Crystal record: Ga2Al2PN3 (Pmm2)

Ga2Al2PN3 was derived from GaAlP2 (P-4m2; itself made from GaP by substitution) by replacing 75% of the P by N in an ordered pattern, then rearranging the N and P atoms into a pattern of space group Aem2.

Structure relaxed by PBE in the program VASP. Relaxed separately: the machine-learned potential MACE-MPA-0.

Computing times, on virtual CPUs of a shared server
Method | k-points | One run
PBE (VASP) | 6×6×5 | 3.8 min on 2 CPUs
MACE-MPA-0 | n/a | under 1 s on 1 CPU
One run is the wall time to compute the 16-atom cell from scratch, at fixed geometry with those k-points, plus any analysis of its bands, orbitals and charges, which differs between methods.

The density of states is a broadened average over interpolated bands, and can be 20% or more from the value at the Fermi level itself. The formation energy's elemental references include orthorhombic P.

The crystal is orthorhombic (Pmm2). Its 16-atom cell in POSCAR format:
Ga2Al2PN3
1.0
0 3.3286 -4.6453
0 -3.3286 -4.6453
-6.8226 0 0
Al N P Ga
4 6 2 4
Direct
0.5128 0.0128 0.2165
0.0128 0.5128 0.7835
0.0128 0.5128 0.2165
0.5128 0.0128 0.7835
0.8837 0.3837 0
0.3837 0.8837 0
0.8696 0.8696 0.7732
0.3696 0.3696 0.2268
0.8696 0.8696 0.2268
0.3696 0.3696 0.7732
0.3776 0.8776 0.5
0.8776 0.3776 0.5
0.0112 0.0112 0
0.4627 0.4627 0.5
0.9627 0.9627 0.5
0.5112 0.5112 0

Method | Formation energy (eV/atom) | Volume per atom (Å³) | Bulk modulus (GPa) | Density of states within 0.4 eV of E_F (states/eV per atom)
PBE | −0.659 | 13.19 | n/a | 0.04
MACE-MPA-0 | −0.708 | 13.13 | 131 | n/a

It has no band gap in PBE.

At 0 K, MACE-MPA-0 finds no imaginary vibration at the zone centre.